Relaxed structures: LaYO3

Hydrostatic pressure was applied to LaYO3. The atoms and the lattice relaxed at each pressure.

LaYO3 (P3m1), at 20 GPa, relaxed in PBEsol (VASP):
{"group": "P3m1", "cell": {"a": 3.699, "c": 5.464}, "sites": [["La", "1c", "2/3", "1/3", 0.7739], ["O", "1a", 0, 0, 0.6391], ["O", "1b", "1/3", "2/3", 0.0079], ["O", "1c", "2/3", "1/3", 0.3302], ["Y", "1a", 0, 0, 0.249]]}
